Crystal record: Ta5WMo4 (P4/mmm)

The starting structure is a calculated one from the Alexandria database (agm003647842).

How was it computed?
Structure relaxed by r2SCAN in our DFT code. Also run on that structure: the hybrid HSE06 (our DFT code). Relaxed separately: PBEsol (our DFT code) and the machine-learned potential SevenNet-l3i5.

Computing times, on virtual CPUs of a shared AMD EPYC server
Method | k-points | One run
r2SCAN (our DFT code) | 10×10×2 | 60 s on 1 CPU
r2SCAN (VASP) | 10×10×2 | not given
PBEsol (our DFT code) | 10×10×2 | 44 s on 1 CPU
r2SCAN+D3(BJ) (our DFT code) | 10×10×2 | 42 s on 1 CPU
HSE06 (our DFT code) | 10×10×2 | 45 s on 6 CPUs
HISS (our DFT code) | 10×10×2 | 52 s on 6 CPUs
SevenNet-l3i5 | n/a | under 1 s on 1 CPU
One run is the wall time to compute the 10-atom cell from scratch, at fixed geometry with those k-points, plus any analysis of its bands, orbitals and charges, which differs between methods.

HSE06 tends to make a metal's bands too wide and its moments too large, so a GGA is often nearer to measurement. The density of states is a broadened average over interpolated bands, and can be 20% or more from the value at the Fermi level itself.

Where are the atoms?
The crystal is tetragonal (P4/mmm). Its primitive cell in extended XYZ format, in Å:
10
Lattice="3.2179 0 0 0 3.2179 0 0 0 16.0885" pbc="T T T"
Mo 1.609 1.609 1.608
Mo 1.609 1.609 14.48
Mo 1.609 1.609 4.824
Mo 1.609 1.609 11.265
Ta 0 0 0
Ta 0 0 3.213
Ta 0 0 12.876
Ta 0 0 6.424
Ta 0 0 9.665
W 1.609 1.609 8.044

What is known of its stability?
At 0 K, PBEsol finds no imaginary vibration at the zone centre.

What does the calculation predict?
Property | r2SCAN | HSE06 | PBEsol | SevenNet-l3i5
Formation energy (eV/atom) | −0.181 | n/a | −0.177 | −0.221
Volume per atom (Å³) | 16.66 | n/a | 16.36 | 16.95
Bulk modulus (GPa) | n/a | n/a | 250 | 238
Density of states at E_F (states/eV per atom) | 0.69 | 0.62 | 0.67 | n/a
Shear modulus (GPa) | n/a | n/a | 87 | 54
Debye temperature from elasticity (K) | n/a | n/a | 318 | 254
Highest phonon at Γ (cm⁻¹) | n/a | n/a | 244 | 196

It has no band gap in r2SCAN, and the states at the Fermi level are mainly Mo d and Ta d. It has none in HSE06 or HISS either.